Relaxed structures: BaZn2Sn2

Biaxial strain was applied to BaZn2Sn2 in the (001) plane. Positive strain is tensile. The atoms and the rest of the lattice relaxed, so that the only stress is the imposed one.

BaZn2Sn2 (P4/nmm), relaxed in PBEsol (VASP):
{"group": "P4/nmm", "origin": 2, "cell": {"a": 4.734, "c": 11.088}, "sites": [["Ba", "2c", 0.25, 0.25, 0.7594], ["Sn", "2b", 0.25, 0.75, 0.5], ["Sn", "2c", 0.25, 0.25, 0.1265], ["Zn", "2a", 0.25, 0.75, 0], ["Zn", "2c", 0.25, 0.25, 0.3657]]}

BaZn2Sn2 (P4/nmm), -1% biaxial strain in the (001) plane, relaxed in PBEsol (VASP):
{"group": "P4/nmm", "origin": 2, "cell": {"a": 4.686, "c": 11.245}, "sites": [["Ba", "2c", 0.25, 0.25, 0.7589], ["Sn", "2b", 0.25, 0.75, 0.5], ["Sn", "2c", 0.25, 0.25, 0.1275], ["Zn", "2a", 0.25, 0.75, 0], ["Zn", "2c", 0.25, 0.25, 0.3633]]}

BaZn2Sn2 (P4/nmm), +1% biaxial strain in the (001) plane, relaxed in PBEsol (VASP):
{"group": "P4/nmm", "origin": 2, "cell": {"a": 4.781, "c": 10.986}, "sites": [["Ba", "2c", 0.25, 0.25, 0.76], ["Sn", "2b", 0.25, 0.75, 0.5], ["Sn", "2c", 0.25, 0.25, 0.1256], ["Zn", "2a", 0.25, 0.75, 0], ["Zn", "2c", 0.25, 0.25, 0.3669]]}

BaZn2Sn2 (P4/nmm), +2% biaxial strain in the (001) plane, relaxed in PBEsol (VASP):
{"group": "P4/nmm", "origin": 2, "cell": {"a": 4.828, "c": 10.902}, "sites": [["Ba", "2c", 0.25, 0.25, 0.7604], ["Sn", "2b", 0.25, 0.75, 0.5], ["Sn", "2c", 0.25, 0.25, 0.1248], ["Zn", "2a", 0.25, 0.75, 0], ["Zn", "2c", 0.25, 0.25, 0.3678]]}

BaZn2Sn2 (P4/nmm), +2% biaxial strain in the (001) plane, other dimensions held, relaxed in PBEsol (VASP):
{"group": "P4/nmm", "origin": 2, "cell": {"a": 4.828, "c": 11.088}, "sites": [["Ba", "2c", 0.25, 0.25, 0.7604], ["Sn", "2b", 0.25, 0.75, 0.5], ["Sn", "2c", 0.25, 0.25, 0.1253], ["Zn", "2a", 0.25, 0.75, 0], ["Zn", "2c", 0.25, 0.25, 0.3669]]}
